Relaxed structures: Zr8Nb4CN11

A second C atom was put on N sites at different distances from the first, in C-doped Zr2NbN3. All runs used one cell of 24 atoms, in which the atoms and the lattice relaxed.

Zr8Nb4CN11 (P-3m1), relaxed in r2SCAN (VASP):
{"group": "P-3m1", "cell": {"a": 6.422, "c": 7.841}, "sites": [["C", "1b", 0, 0, 0.5], ["N", "2d", "1/3", "2/3", 0.8406], ["N", "3f", 0, 0.5, 0.5], ["N", "6i", 0.167, 0.3341, 0.1601], ["Nb", "1a", 0, 0, 0], ["Nb", "3e", 0, 0.5, 0], ["Zr", "2d", "1/3", "2/3", 0.327], ["Zr", "6i", 0.1655, 0.3311, 0.6719]]}

Zr8Nb4CN11 (P-3m1), relaxed in PBEsol (Quantum ESPRESSO):
{"group": "P-3m1", "cell": {"a": 6.367, "c": 7.786}, "sites": [["C", "1b", 0, 0, 0.5], ["N", "2d", "1/3", "2/3", 0.8418], ["N", "3f", 0, 0.5, 0.5], ["N", "6i", 0.1668, 0.3337, 0.1594], ["Nb", "1a", 0, 0, 0], ["Nb", "3e", 0, 0.5, 0], ["Zr", "2d", "1/3", "2/3", 0.3277], ["Zr", "6i", 0.166, 0.332, 0.6718]]}

Zr4Nb2CN5 (P2/m), close pair, relaxed in r2SCAN (VASP):
{"group": "P2/m", "cell": {"a": 5.584, "b": 3.222, "c": 7.836, "beta": 90.02}, "sites": [["C", "1c", 0, 0, 0.5], ["N", "1h", 0.5, 0.5, 0.5], ["N", "2m", 0.3344, 0, 0.1585], ["N", "2n", 0.1676, 0.5, 0.8403], ["Nb", "1a", 0, 0, 0], ["Nb", "1e", 0.5, 0.5, 0], ["Zr", "2m", 0.3309, 0, 0.6724], ["Zr", "2n", 0.1649, 0.5, 0.3279]]}

Zr4Nb2CN5 (P2/m), close pair, relaxed in PBEsol (Quantum ESPRESSO):
{"group": "P2/m", "cell": {"a": 5.535, "b": 3.195, "c": 7.782, "beta": 90.01}, "sites": [["C", "1c", 0, 0, 0.5], ["N", "1h", 0.5, 0.5, 0.5], ["N", "2m", 0.3339, 0, 0.1577], ["N", "2n", 0.1672, 0.5, 0.8409], ["Nb", "1a", 0, 0, 0], ["Nb", "1e", 0.5, 0.5, 0], ["Zr", "2m", 0.3318, 0, 0.6721], ["Zr", "2n", 0.1657, 0.5, 0.3279]]}

Zr4Nb2CN5 (P3m1), far pair, relaxed in r2SCAN (VASP):
{"group": "P3m1", "cell": {"a": 6.446, "c": 7.839}, "sites": [["C", "1a", 0, 0, 0.1681], ["C", "1b", "1/3", "2/3", 0.502], ["N", "1c", "2/3", "1/3", 0.8428], ["N", "3d", 0.1656, 0.3312, 0.8367], ["N", "3d", 0.3373, 0.1687, 0.5015], ["N", "3d", 0.5025, 0.0051, 0.1576], ["Nb", "1b", "1/3", "2/3", 0.0001], ["Nb", "3d", 0.3108, 0.1554, 0.0008], ["Zr", "1a", 0, 0, 0.6685], ["Zr", "1c", "2/3", "1/3", 0.3268], ["Zr", "3d", 0.0028, 0.5014, 0.6736], ["Zr", "3d", 0.1666, 0.3332, 0.3271]]}

Zr4Nb2CN5 (P3m1), far pair, relaxed in PBEsol (Quantum ESPRESSO):
{"group": "P3m1", "cell": {"a": 6.388, "c": 7.785}, "sites": [["C", "1a", 0, 0, 0.1637], ["C", "1b", "1/3", "2/3", 0.5017], ["N", "1c", "2/3", "1/3", 0.8448], ["N", "3d", 0.1666, 0.3331, 0.8384], ["N", "3d", 0.3364, 0.1682, 0.5012], ["N", "3d", 0.5017, 0.0033, 0.1571], ["Nb", "1b", "1/3", "2/3", 0.0004], ["Nb", "3d", 0.3171, 0.1586, 0.0001], ["Zr", "1a", 0, 0, 0.6701], ["Zr", "1c", "2/3", "1/3", 0.3269], ["Zr", "3d", 0.002, 0.501, 0.6725], ["Zr", "3d", 0.1666, 0.3331, 0.3281]]}

Zr2NbN3 (P-3m1), relaxed in r2SCAN (VASP):
{"group": "P-3m1", "cell": {"a": 3.202, "c": 7.832}, "sites": [["N", "1b", 0, 0, 0.5], ["N", "2d", "1/3", "2/3", 0.161], ["Nb", "1a", 0, 0, 0], ["Zr", "2d", "1/3", "2/3", 0.6726]]}

Zr2NbN3 (P-3m1), relaxed in PBEsol (Quantum ESPRESSO):
{"group": "P-3m1", "cell": {"a": 3.175, "c": 7.778}, "sites": [["N", "1b", 0, 0, 0.5], ["N", "2d", "1/3", "2/3", 0.8402], ["Nb", "1a", 0, 0, 0], ["Zr", "2d", "1/3", "2/3", 0.3279]]}
